Nb2Au3 (Immm)

Nb2Au3 was modelled from Nb2Pt3 (Immm) by replacing Pt by Pd, then replacing Pd by Au.

How was it computed?
We optimised the atoms and lattice with plane-wave r2SCAN in our DFT code, keeping the symmetry. For comparison we relaxed it with the hybrid HSE06 (our DFT code), PBEsol (our DFT code) and the hybrid HSEsol (our DFT code).

Computing times, on virtual CPUs of a shared AMD EPYC server
Method | k-points | One run
r2SCAN (our DFT code) | 12×12×12 | 2 min on 1 CPU
r2SCAN (VASP) | 12×12×12 | not given
PBEsol (our DFT code) | 12×12×12 | 83 s on 1 CPU
r2SCAN+SOC (our DFT code) | 12×12×12 | 86 s on 4 CPUs
HSE06 (our DFT code) | 10×10×10 | 58 s on 12 CPUs
HSEsol (our DFT code) | 10×10×10 | 74 s on 12 CPUs
One run is the wall time to compute the 5-atom cell from scratch, at fixed geometry with those k-points, plus any analysis of its bands, orbitals and charges, which differs between methods.

HSE06 tends to make a metal's bands too wide and its moments too large, so a GGA is often nearer to measurement. HSEsol tends to make a metal's bands too wide and its moments too large, so a GGA is often nearer to measurement. HSEsol is HSE06's screened hybrid on PBEsol in place of PBE. The density of states is a broadened average over interpolated bands, and can be 20% or more from the value at the Fermi level itself.

What does the calculation predict?
Property | r2SCAN | HSE06 | PBEsol | HSEsol
Formation energy (eV/atom) | −0.144 | −0.103 | −0.164 | n/a
Volume per atom (Å³) | 17.38 | 17.28 | 16.95 | 16.84
Bulk modulus (GPa) | n/a | 185 | 200 | n/a
Density of states at E_F (states/eV per atom) | 0.65 | 0.54 | 0.73 | 0.55
Highest phonon at Γ (cm⁻¹) | 191 | 200 | 196 | n/a

It has no band gap in r2SCAN, and the states at the Fermi level are mainly Nb d. It has none in HSE06 or HSEsol either. VdW-DF2 in the program VASP disagrees on the volume per atom, giving 19.39 Å³. The machine-learned potential SevenNet-0 has no result, as it relaxes the crystal to another structure.

What is known of its stability?
At 0 K, r2SCAN finds no imaginary vibration at the zone centre.

Where are the atoms?
The crystal is orthorhombic (Immm). Its primitive cell in fractional coordinates:
a, b, c = 2.925, 4.141, 7.609 Å; α, β, γ = 105.79°, 101.08°, 90°
Nb 0.5982 0.5982 0.1965
Nb 0.4018 0.4018 0.8035
Au 0 0 0
Au 0.8011 0.8011 0.6023
Au 0.1989 0.1989 0.3977